Relaxed structures: BaGaP2O8

In BaGaP2O8, one P atom in 6 was replaced by C, Ge or Sb. All runs used one cell of 36 atoms, in which the atoms and the lattice relaxed.

BaGaP2O8 (P-3), relaxed in r2SCAN:
{"group": "P-3", "cell": {"a": 4.961, "c": 7.46}, "sites": [["Ba", "1a", 0, 0, 0], ["Ga", "1b", 0, 0, 0.5], ["O", "2d", "1/3", "2/3", 0.9255], ["O", "6g", 0.0798, 0.7374, 0.6591], ["P", "2d", "1/3", "2/3", 0.7193]]}

BaGaP2O8 (P-3), relaxed in PBEsol:
{"group": "P-3", "cell": {"a": 4.961, "c": 7.409}, "sites": [["Ba", "1a", 0, 0, 0], ["Ga", "1b", 0, 0, 0.5], ["O", "2d", "1/3", "2/3", 0.931], ["O", "6g", 0.0779, 0.7373, 0.6619], ["P", "2d", "1/3", "2/3", 0.7224]]}

BaGaP2O8 (P-3), relaxed in HSEsol:
{"group": "P-3", "cell": {"a": 4.954, "c": 7.358}, "sites": [["Ba", "1a", 0, 0, 0], ["Ga", "1b", 0, 0, 0.5], ["O", "2d", "1/3", "2/3", 0.0708], ["O", "6g", 0.0866, 0.3414, 0.3391], ["P", "2d", "1/3", "2/3", 0.2788]]}

BaGaP2O8 (P-3), relaxed in HSE06:
{"group": "P-3", "cell": {"a": 5.014, "c": 7.477}, "sites": [["Ba", "1a", 0, 0, 0], ["Ga", "1b", 0, 0, 0.5], ["O", "2d", "1/3", "2/3", 0.9248], ["O", "6g", 0.0942, 0.7521, 0.6598], ["P", "2d", "1/3", "2/3", 0.7196]]}

C substituting for P in BaGaP2O8 (P-3), 1 in 6, relaxed in r2SCAN:
{"group": "R3", "cell": {"a": 8.501, "c": 22.52}, "sites": [["Ba", "9b", 0.0053, 0.6703, 0.3337], ["C", "3a", 0, 0, 0.9011], ["Ga", "9b", 0.0011, 0.6613, 0.1665], ["O", "3a", 0, 0, 0.3105], ["O", "3a", 0, 0, 0.6414], ["O", "3a", 0, 0, 0.9617], ["O", "9b", 0.0131, 0.3461, 0.6927], ["O", "9b", 0.0458, 0.8546, 0.2226], ["O", "9b", 0.0604, 0.8855, 0.884], ["O", "9b", 0.0701, 0.8734, 0.5531], ["O", "9b", 0.1933, 0.3979, 0.784], ["O", "9b", 0.1955, 0.3973, 0.4441], ["O", "9b", 0.1958, 0.4002, 0.1151], ["P", "3a", 0, 0, 0.2423], ["P", "3a", 0, 0, 0.5733], ["P", "9b", 0.001, 0.3316, 0.0941]]}

C substituting for P in BaGaP2O8 (P-3), 1 in 6, relaxed in PBEsol:
{"group": "R3", "cell": {"a": 8.492, "c": 22.388}, "sites": [["Ba", "9b", 0.0054, 0.6703, 0.3338], ["C", "3a", 0, 0, 0.902], ["Ga", "9b", 0.0009, 0.6608, 0.1665], ["O", "3a", 0, 0, 0.3123], ["O", "3a", 0, 0, 0.643], ["O", "3a", 0, 0, 0.9632], ["O", "9b", 0.0144, 0.3472, 0.691], ["O", "9b", 0.0459, 0.8533, 0.2237], ["O", "9b", 0.0604, 0.8851, 0.8847], ["O", "9b", 0.0721, 0.8737, 0.5538], ["O", "9b", 0.1948, 0.3999, 0.7836], ["O", "9b", 0.1969, 0.3985, 0.4429], ["O", "9b", 0.1976, 0.4018, 0.1142], ["P", "3a", 0, 0, 0.2433], ["P", "3a", 0, 0, 0.5742], ["P", "9b", 0.0011, 0.3312, 0.0932]]}

C substituting for P in BaGaP2O8 (P-3), 1 in 6, relaxed in HSE06:
{"group": "R3", "cell": {"a": 8.578, "c": 22.769}, "sites": [["Ba", "9b", 0.0022, 0.6496, 0.3318], ["C", "3a", 0, 0, 0.4399], ["Ga", "9b", 0.0025, 0.6802, 0.8331], ["O", "3a", 0, 0, 0.0221], ["O", "3a", 0, 0, 0.3814], ["O", "3a", 0, 0, 0.6918], ["O", "9b", 0.0083, 0.3169, 0.3053], ["O", "9b", 0.0521, 0.5191, 0.8787], ["O", "9b", 0.0543, 0.5256, 0.2229], ["O", "9b", 0.0603, 0.5249, 0.5523], ["O", "9b", 0.1741, 0.1112, 0.4545], ["O", "9b", 0.1833, 0.7034, 0.7758], ["O", "9b", 0.1937, 0.1306, 0.7791], ["P", "3a", 0, 0, 0.0894], ["P", "3a", 0, 0, 0.7588], ["P", "9b", 0.0009, 0.3315, 0.2386]]}

Ge substituting for P in BaGaP2O8 (P-3), 1 in 6, relaxed in r2SCAN:
{"group": "R3", "cell": {"a": 8.684, "c": 22.358}, "sites": [["Ba", "9b", 0.0021, 0.6675, 0.0001], ["Ga", "9b", 0.0036, 0.6624, 0.8333], ["Ge", "3a", 0, 0, 0.9056], ["O", "3a", 0, 0, 0.3069], ["O", "3a", 0, 0, 0.6421], ["O", "3a", 0, 0, 0.9847], ["O", "9b", 0.0065, 0.3368, 0.3579], ["O", "9b", 0.0533, 0.8652, 0.5526], ["O", "9b", 0.0705, 0.8503, 0.8884], ["O", "9b", 0.0772, 0.8841, 0.2174], ["O", "9b", 0.1892, 0.3894, 0.4486], ["O", "9b", 0.1895, 0.3888, 0.112], ["O", "9b", 0.1909, 0.3895, 0.7791], ["P", "3a", 0, 0, 0.2381], ["P", "3a", 0, 0, 0.5735], ["P", "9b", 0, 0.3318, 0.7601]]}

Ge substituting for P in BaGaP2O8 (P-3), 1 in 6, relaxed in PBEsol:
{"group": "R3", "cell": {"a": 8.678, "c": 22.225}, "sites": [["Ba", "9b", 0.0022, 0.6679, 0.0002], ["Ga", "9b", 0.0038, 0.6626, 0.8333], ["Ge", "3a", 0, 0, 0.9063], ["O", "3a", 0, 0, 0.3084], ["O", "3a", 0, 0, 0.6439], ["O", "3a", 0, 0, 0.9863], ["O", "9b", 0.0069, 0.3368, 0.3563], ["O", "9b", 0.0542, 0.8648, 0.5536], ["O", "9b", 0.072, 0.8498, 0.8895], ["O", "9b", 0.0789, 0.8844, 0.218], ["O", "9b", 0.1905, 0.3906, 0.448], ["O", "9b", 0.1909, 0.3897, 0.1111], ["O", "9b", 0.1924, 0.3906, 0.778], ["P", "3a", 0, 0, 0.2388], ["P", "3a", 0, 0, 0.5746], ["P", "9b", 0.0016, 0.335, 0.4259]]}

Ge substituting for P in BaGaP2O8 (P-3), 1 in 6, relaxed in HSE06:
{"group": "R3", "cell": {"a": 8.795, "c": 22.34}, "sites": [["Ba", "9b", 0.0044, 0.6674, 0.6671], ["Ga", "9b", 0.0108, 0.6729, 0.8329], ["Ge", "3a", 0, 0, 0.4271], ["O", "3a", 0, 0, 0.0258], ["O", "3a", 0, 0, 0.3478], ["O", "3a", 0, 0, 0.6924], ["O", "9b", 0.0101, 0.3387, 0.3087], ["O", "9b", 0.0434, 0.5181, 0.5562], ["O", "9b", 0.0438, 0.5154, 0.2193], ["O", "9b", 0.0467, 0.5191, 0.8858], ["O", "9b", 0.1749, 0.7214, 0.1105], ["O", "9b", 0.1829, 0.1375, 0.7818], ["O", "9b", 0.1897, 0.1193, 0.1151], ["P", "3a", 0, 0, 0.0946], ["P", "3a", 0, 0, 0.7608], ["P", "9b", 0.0005, 0.3358, 0.9065]]}

Sb substituting for P in BaGaP2O8 (P-3), 1 in 6, relaxed in r2SCAN:
{"group": "R3", "cell": {"a": 8.701, "c": 22.53}, "sites": [["Ba", "9b", 0.0004, 0.6697, 0.3346], ["Ga", "9b", 0.0072, 0.6574, 0.8323], ["O", "3a", 0, 0, 0.304], ["O", "3a", 0, 0, 0.6416], ["O", "3a", 0, 0, 0.9873], ["O", "9b", 0.0214, 0.3401, 0.3593], ["O", "9b", 0.0467, 0.8605, 0.553], ["O", "9b", 0.084, 0.8442, 0.8889], ["O", "9b", 0.0864, 0.8933, 0.2147], ["O", "9b", 0.1872, 0.3894, 0.1109], ["O", "9b", 0.1892, 0.3944, 0.4538], ["O", "9b", 0.1933, 0.3897, 0.7766], ["P", "3a", 0, 0, 0.2358], ["P", "3a", 0, 0, 0.5734], ["P", "9b", 0.0058, 0.3387, 0.4274], ["Sb", "3a", 0, 0, 0.9036]]}

Sb substituting for P in BaGaP2O8 (P-3), 1 in 6, relaxed in PBEsol:
{"group": "R3", "cell": {"a": 8.689, "c": 22.408}, "sites": [["Ba", "9b", 0.0006, 0.6693, 0.9989], ["Ga", "9b", 0.0169, 0.6761, 0.8344], ["O", "3a", 0, 0, 0.028], ["O", "3a", 0, 0, 0.3456], ["O", "3a", 0, 0, 0.6897], ["O", "9b", 0.0071, 0.3577, 0.3087], ["O", "9b", 0.0575, 0.5284, 0.8914], ["O", "9b", 0.0576, 0.5219, 0.5568], ["O", "9b", 0.0636, 0.524, 0.2124], ["O", "9b", 0.1774, 0.7535, 0.1103], ["O", "9b", 0.1877, 0.1405, 0.7791], ["O", "9b", 0.1946, 0.1058, 0.1183], ["P", "3a", 0, 0, 0.0969], ["P", "3a", 0, 0, 0.7586], ["P", "9b", 0.0009, 0.3276, 0.5733], ["Sb", "3a", 0, 0, 0.4301]]}

Sb substituting for P in BaGaP2O8 (P-3), 1 in 6, relaxed in HSEsol:
{"group": "R3", "cell": {"a": 8.68, "c": 22.276}, "sites": [["Ba", "9b", 0.002, 0.6682, 0.9991], ["Ga", "9b", 0.0164, 0.6741, 0.8344], ["O", "3a", 0, 0, 0.0297], ["O", "3a", 0, 0, 0.345], ["O", "3a", 0, 0, 0.6902], ["O", "9b", 0.0075, 0.3616, 0.3078], ["O", "9b", 0.0513, 0.5255, 0.8913], ["O", "9b", 0.0515, 0.518, 0.5568], ["O", "9b", 0.0582, 0.5208, 0.2114], ["O", "9b", 0.1764, 0.7475, 0.1105], ["O", "9b", 0.1833, 0.1441, 0.7795], ["O", "9b", 0.1924, 0.1066, 0.1196], ["P", "3a", 0, 0, 0.0983], ["P", "3a", 0, 0, 0.759], ["P", "9b", 0.0009, 0.3267, 0.5728], ["Sb", "3a", 0, 0, 0.4286]]}

Sb substituting for P in BaGaP2O8 (P-3), 1 in 6, relaxed in HSE06:
{"group": "R3", "cell": {"a": 8.78, "c": 22.677}, "sites": [["Ba", "9b", 0.0009, 0.6689, 0.0011], ["Ga", "9b", 0.0063, 0.6824, 0.1656], ["O", "3a", 0, 0, 0.3014], ["O", "3a", 0, 0, 0.6414], ["O", "3a", 0, 0, 0.9874], ["O", "9b", 0.0289, 0.3392, 0.3607], ["O", "9b", 0.0337, 0.8539, 0.5533], ["O", "9b", 0.0761, 0.8411, 0.8895], ["O", "9b", 0.0827, 0.8924, 0.2127], ["O", "9b", 0.1825, 0.3804, 0.1101], ["O", "9b", 0.1844, 0.3868, 0.456], ["O", "9b", 0.189, 0.3799, 0.7756], ["P", "3a", 0, 0, 0.234], ["P", "3a", 0, 0, 0.5737], ["P", "9b", 0.0076, 0.3393, 0.4279], ["Sb", "3a", 0, 0, 0.905]]}
